Computed properties of Mg4Se3S5 (P1)

Mg4Se3S5 was derived from BaSe2 (C2/c) by replacing 62.5% of the Se by S in an ordered pattern, then replacing Ba by Mg.

We optimised the atoms and lattice with plane-wave r2SCAN in our DFT code. We then ran the hybrid HSE06@PBE (GPAW) on the result. For comparison we relaxed it with LDA (our DFT code).

Computing times, on virtual CPUs of a shared Intel Xeon (Granite Rapids) server
Method | k-points | One run
r2SCAN (our DFT code) | 7×4×4 | 5.2 min on 1 CPU
r2SCAN (VASP) | 7×4×4 | not given
LDA (our DFT code) | 7×4×4 | 95 s on 1 CPU
r2SCAN+D3(BJ)-ATM (our DFT code) | 7×4×4 | 5.2 min on 1 CPU
HSE06@PBE (GPAW) | 4×2×2 | not given
One run is the wall time to compute the 12-atom cell from scratch, at fixed geometry with those k-points, plus any analysis of its bands, orbitals and charges, which differs between methods.

The cell's proportions changed by 47% as it relaxed. The formation energy's elemental references include the S8 molecule.

The crystal is triclinic (P1). Its primitive cell in fractional coordinates:
a, b, c = 4.021, 7.003, 9.695 Å; α, β, γ = 76.06°, 89.93°, 90.91°
Se 0.2359 0.5352 0.636
Se 0.7363 0.5371 0.137
Se 0.2506 0.0381 0.1334
S 0.2493 0.9589 0.3707
S 0.7496 0.9647 0.8596
S 0.7504 0.0367 0.636
S 0.7631 0.4606 0.3744
S 0.2642 0.4617 0.8727
Mg 0.7417 0.7575 0.4968
Mg 0.2414 0.7535 0.9916
Mg 0.2584 0.2421 0.4997
Mg 0.759 0.2538 0.9921

At 0 K, the machine-learned potential MACE-MPA-0 finds no imaginary vibration in a supercell of 24 atoms.

Property | r2SCAN | HSE06@PBE | LDA
Band gap (eV) | 0.76 | 1.30 | 0.46
Formation energy (eV/atom) | −0.952 | n/a | −0.884
Volume per atom (Å³) | 22.08 | n/a | 20.77
Harmonic-mean electron mass (m_e) | 0.265 | n/a | 0.188
Harmonic-mean hole mass (m_e) | n/a | n/a | 0.58

In r2SCAN the gap is direct; the valence edge is mainly Se p and S p; the conduction edge is mainly S p, Se p and S s.